Relaxed structures: WVO4

A uniaxial stress strained WVO4 along [001]. Positive strain is tensile. Indices refer to the conventional cell of the ordered crystal (P2/m). On the tetragonal axes of the simpler crystal in which V and W aren't told apart, [001] is of the type <100>. The atoms and the rest of the lattice relaxed, so that the only stress is the imposed one.

WVO4 (P2/m), -0.75% uniaxial strain along [001], spin-polarized, relaxed in PBE:
{"group": "P2/m", "cell": {"a": 4.734, "b": 2.859, "c": 4.778, "beta": 91.84}, "sites": [["O", "2m", 0.2908, 0, 0.7065], ["O", "2n", 0.2068, 0.5, 0.2074], ["V", "1a", 0, 0, 0], ["W", "1h", 0.5, 0.5, 0.5]]}

WVO4 (P2/m), +0.75% uniaxial strain along [001], spin-polarized, relaxed in PBE:
{"group": "P2/m", "cell": {"a": 4.738, "b": 2.852, "c": 4.805, "beta": 91.9}, "sites": [["O", "2m", 0.2889, 0, 0.7047], ["O", "2n", 0.2098, 0.5, 0.2051], ["V", "1a", 0, 0, 0], ["W", "1h", 0.5, 0.5, 0.5]]}

WVO4 (P2/m), +1.5% uniaxial strain along [001], spin-polarized, relaxed in PBE:
{"group": "P2/m", "cell": {"a": 4.718, "b": 2.849, "c": 4.841, "beta": 91.95}, "sites": [["O", "2m", 0.287, 0, 0.7029], ["O", "2n", 0.2113, 0.5, 0.2041], ["V", "1a", 0, 0, 0], ["W", "1h", 0.5, 0.5, 0.5]]}

WVO4 (P2/m), +1.5% uniaxial strain along [001], other dimensions held, spin-polarized, relaxed in PBE:
{"group": "P2/m", "cell": {"a": 4.758, "b": 2.856, "c": 4.841, "beta": 91.89}, "sites": [["O", "2m", 0.2895, 0, 0.7036], ["O", "2n", 0.2107, 0.5, 0.2052], ["V", "1a", 0, 0, 0], ["W", "1h", 0.5, 0.5, 0.5]]}
